Relaxed structures: Ni2AlSb

Films of Ni2AlSb with (100) faces were cut to different thicknesses. Each has the bulk's composition, and bare surfaces. Indices refer to the conventional cell of the ordered crystal (Pmn21). The in-plane lattice was held at the bulk's, and all atoms relaxed.

The (100) surface of Ni2AlSb (Pmn21), 3.9 Å film, relaxed in PBE (VASP):
8
Lattice="5.6885 0 0 0 5.4404 0 0 0 14.9266" pbc="T T F"
Sb 3.3 3.363 6.133
Ni 1.468 1.635 6.632
Ni 3.975 0.869 6.725
Al 0.348 5.013 6.933
Al 5.34 2.293 7.994
Ni 1.713 3.589 8.201
Ni 4.221 4.355 8.294
Sb 2.389 0.643 8.793

The (100) surface of Ni2AlSb (Pmn21), 5.8 Å film, relaxed in PBE (VASP):
12
Lattice="5.6885 0 0 0 5.4404 0 0 0 16.8531" pbc="T T F"
Sb 3.304 3.326 6.197
Ni 1.082 1.824 6.602
Ni 4.285 0.917 6.671
Al 0.432 4.797 6.797
Sb 2.437 0.731 8.427
Al 5.261 2.229 8.427
Ni 1.726 3.545 8.427
Ni 4.255 4.409 8.427
Al 0.432 4.797 10.057
Ni 4.285 0.917 10.182
Ni 1.082 1.824 10.251
Sb 3.304 3.326 10.656

The (100) surface of Ni2AlSb (Pmn21), 7.7 Å film, relaxed in PBE (VASP):
16
Lattice="5.6885 0 0 0 5.4404 0 0 0 18.7797" pbc="T T F"
Sb 3.436 3.244 6.261
Ni 0.996 2.107 6.576
Ni 4.415 0.907 6.727
Al 0.4 4.61 6.734
Sb 2.365 0.693 8.203
Ni 4.299 4.437 8.449
Ni 1.655 3.598 8.542
Al 5.311 2.166 8.572
Ni 4.034 0.878 10.237
Al 0.377 4.886 10.208
Ni 1.389 1.716 10.33
Sb 3.323 3.414 10.577
Al 5.289 1.89 12.045
Ni 1.273 3.627 12.052
Ni 4.693 4.827 12.204
Sb 2.252 0.523 12.519
